Relaxed structures: BaNiO3

The amount of Mo in BaNiO3 was varied, by putting it in place of one Ni atom in cells of 40 and 20 atoms. In each cell the atoms and the lattice relaxed.

BaNiO3 (P63/mmc), relaxed in AM05 (VASP):
{"group": "P6_3/mmc", "cell": {"a": 5.607, "c": 4.789}, "sites": [["Ba", "2c", "1/3", "2/3", 0.25], ["Ni", "2a", 0, 0, 0], ["O", "6h", 0.1479, 0.2958, 0.75]]}

Mo substituting for Ni in BaNiO3 (P63/mmc), 12.5% Mo, spin-polarized, relaxed in HSE06 (our DFT code):
{"group": "C2/m", "cell": {"a": 9.695, "b": 11.344, "c": 10.796, "beta": 113.76}, "sites": [["Ba", "4i", 0.0326, 0.5, 0.3287], ["Ba", "4i", 0.0505, 0, 0.3447], ["Ba", "8j", 0.2131, 0.2603, 0.1713], ["Mo", "2a", 0, 0, 0], ["Ni", "2b", 0, 0.5, 0], ["Ni", "4f", 0.25, 0.25, 0.5], ["Ni", "4h", 0, 0.2508, 0.5], ["Ni", "4i", 0.2454, 0.5, 0.0023], ["O", "4i", 0.1749, 0, 0.1605], ["O", "4i", 0.1796, 0.5, 0.1563], ["O", "8j", 0.061, 0.2501, 0.3568], ["O", "8j", 0.0941, 0.3912, 0.9309], ["O", "8j", 0.0959, 0.1143, 0.9295], ["O", "8j", 0.1563, 0.1424, 0.5711], ["O", "8j", 0.1571, 0.358, 0.5712]]}

Mo substituting for Ni in BaNiO3 (P63/mmc), 12.5% Mo, spin-polarized, relaxed in PBEsol (our DFT code):
{"group": "C2/m", "cell": {"a": 9.658, "b": 11.216, "c": 10.703, "beta": 114.24}, "sites": [["Ba", "4i", 0.0324, 0.5, 0.3296], ["Ba", "4i", 0.0467, 0, 0.3426], ["Ba", "8j", 0.2157, 0.2579, 0.1713], ["Mo", "2a", 0, 0, 0], ["Ni", "2b", 0, 0.5, 0], ["Ni", "4f", 0.25, 0.25, 0.5], ["Ni", "4h", 0, 0.2506, 0.5], ["Ni", "4i", 0.2481, 0.5, 0.0028], ["O", "4i", 0.1804, 0, 0.1639], ["O", "4i", 0.1841, 0.5, 0.1585], ["O", "8j", 0.0584, 0.25, 0.3531], ["O", "8j", 0.0943, 0.3893, 0.9293], ["O", "8j", 0.0948, 0.1171, 0.9259], ["O", "8j", 0.1577, 0.1396, 0.5731], ["O", "8j", 0.1582, 0.3605, 0.5729]]}

Mo substituting for Ni in BaNiO3 (P63/mmc), 12.5% Mo, spin-polarized, relaxed in r2SCAN (our DFT code):
{"group": "C2/m", "cell": {"a": 9.669, "b": 11.345, "c": 10.908, "beta": 115.22}, "sites": [["Ba", "4i", 0.036, 0.5, 0.3299], ["Ba", "4i", 0.0466, 0, 0.3415], ["Ba", "8j", 0.2147, 0.2585, 0.171], ["Mo", "2a", 0, 0, 0], ["Ni", "2b", 0, 0.5, 0], ["Ni", "4f", 0.25, 0.25, 0.5], ["Ni", "4h", 0, 0.2505, 0.5], ["Ni", "4i", 0.2467, 0.5, 0.0025], ["O", "4i", 0.1826, 0, 0.1623], ["O", "4i", 0.1871, 0.5, 0.1575], ["O", "8j", 0.0552, 0.2499, 0.3547], ["O", "8j", 0.0917, 0.3902, 0.9297], ["O", "8j", 0.0935, 0.1159, 0.9275], ["O", "8j", 0.1593, 0.1407, 0.572], ["O", "8j", 0.1597, 0.3591, 0.5721]]}

Mo substituting for Ni in BaNiO3 (P63/mmc), 12.5% Mo, spin-polarized, relaxed in r2SCAN+rVV10 (our DFT code):
{"group": "C2/m", "cell": {"a": 9.619, "b": 11.278, "c": 10.885, "beta": 115.72}, "sites": [["Ba", "4i", 0.0375, 0.5, 0.3307], ["Ba", "4i", 0.0444, 0, 0.3405], ["Ba", "8j", 0.2146, 0.2577, 0.1711], ["Mo", "2a", 0, 0, 0], ["Ni", "2b", 0, 0.5, 0], ["Ni", "4f", 0.25, 0.25, 0.5], ["Ni", "4h", 0, 0.2504, 0.5], ["Ni", "4i", 0.2467, 0.5, 0.0023], ["O", "4i", 0.1856, 0, 0.1629], ["O", "4i", 0.1897, 0.5, 0.1582], ["O", "8j", 0.0531, 0.2498, 0.3537], ["O", "8j", 0.0906, 0.3895, 0.929], ["O", "8j", 0.0923, 0.1167, 0.9267], ["O", "8j", 0.1604, 0.1398, 0.5724], ["O", "8j", 0.1607, 0.3597, 0.5726]]}

Mo substituting for Ni in BaNiO3 (P63/mmc), 25% Mo, spin-polarized, relaxed in HSE06 (our DFT code):
20
Lattice="5.7214 0 0 -2.8607 4.9549 0 0 0 9.9102" pbc="T T T"
O 1.228 0.724 1.404
O 4.464 0.724 1.404
Ba -0.015 3.31 1.369
O 2.846 3.527 1.404
Ni 5.706 0.007 2.578
Ba 2.846 1.658 3.709
O -0.015 1.433 3.764
O -1.641 4.249 3.764
O 1.61 4.249 3.764
Ni 5.706 0.007 4.986
Ba -0.015 3.31 5.765
O 1.274 0.751 6.112
O 4.417 0.751 6.112
O 2.846 3.473 6.112
Ni 5.706 0.007 7.4
Ba 2.846 1.658 8.032
O -0.015 1.557 8.946
O -1.533 4.187 8.946
O 1.503 4.187 8.946
Mo 5.706 0.007 9.9

Mo substituting for Ni in BaNiO3 (P63/mmc), 25% Mo, spin-polarized, relaxed in PBEsol (our DFT code):
20
Lattice="5.6514 0 0 -2.8257 4.8943 0 0 0 9.8108" pbc="T T T"
O 1.25 0.737 1.367
O 4.372 0.737 1.367
Ba -0.015 3.27 1.352
O 2.811 3.441 1.367
Ni 5.636 0.007 2.532
O -0.015 1.446 3.723
Ba 2.811 1.638 3.665
O -1.594 4.181 3.723
O 1.564 4.181 3.723
Ni 5.636 0.007 4.94
Ba -0.015 3.27 5.796
O 1.274 0.751 6.085
O 4.348 0.751 6.085
O 2.811 3.413 6.085
Ni 5.636 0.007 7.348
Ba 2.811 1.638 8.043
O -0.015 1.575 8.798
O -1.482 4.117 8.798
O 1.452 4.117 8.798
Mo 5.636 0.007 9.778

Mo substituting for Ni in BaNiO3 (P63/mmc), 25% Mo, spin-polarized, relaxed in r2SCAN (our DFT code):
20
Lattice="5.7156 0 0 -2.8578 4.9498 0 0 0 9.8588" pbc="T T T"
O 1.245 0.734 1.374
O 4.441 0.734 1.374
Ba -0.015 3.307 1.383
O 2.843 3.502 1.374
Ni 5.7 0.007 2.55
O -0.015 1.447 3.736
Ba 2.843 1.657 3.713
O -1.626 4.237 3.736
O 1.596 4.237 3.736
Ni 5.7 0.007 4.959
Ba -0.015 3.307 5.826
O 1.281 0.755 6.094
O 4.405 0.755 6.094
O 2.843 3.46 6.094
Ni 5.7 0.007 7.368
Ba 2.843 1.657 8.081
O -0.015 1.574 8.853
O -1.515 4.173 8.853
O 1.485 4.173 8.853
Mo 5.7 0.007 9.826

Mo substituting for Ni in BaNiO3 (P63/mmc), 25% Mo, spin-polarized, relaxed in AM05 (VASP):
20
Lattice="5.6781 0 0 -2.839 4.9174 0 0 0 9.8395" pbc="T T T"
Ba -0.015 3.285 1.332
O 1.249 0.737 1.375
O 4.399 0.737 1.375
O 2.824 3.464 1.375
Ni 5.663 0.007 2.545
O -0.015 1.448 3.738
Ba 2.824 1.646 3.652
O -1.606 4.204 3.738
O 1.576 4.204 3.738
Ni 5.663 0.007 4.957
Ba -0.015 3.285 5.793
O 1.274 0.751 6.109
O 4.373 0.751 6.109
O 2.824 3.435 6.109
Ni 5.663 0.007 7.368
Ba 2.824 1.646 8.048
O -0.015 1.575 8.833
O -1.496 4.14 8.833
O 1.466 4.14 8.833
Mo 5.663 0.007 9.811

Mo substituting for Ni in BaNiO3 (P63/mmc), 25% Mo, spin-polarized, relaxed in r2SCAN+rVV10 (our DFT code):
20
Lattice="5.6774 0 0 -2.8387 4.9168 0 0 0 9.8031" pbc="T T T"
O 1.247 0.736 1.356
O 4.4 0.736 1.356
Ba -0.015 3.285 1.397
O 2.824 3.466 1.356
Ni 5.662 0.007 2.529
O -0.015 1.446 3.709
Ba 2.824 1.646 3.711
O -1.607 4.204 3.709
O 1.577 4.204 3.709
Ni 5.662 0.007 4.928
Ba -0.015 3.285 5.832
O 1.28 0.755 6.057
O 4.367 0.755 6.057
O 2.824 3.428 6.057
Ni 5.662 0.007 7.326
Ba 2.824 1.646 8.072
O -0.015 1.575 8.787
O -1.496 4.14 8.787
O 1.466 4.14 8.787
Mo 5.662 0.007 9.765
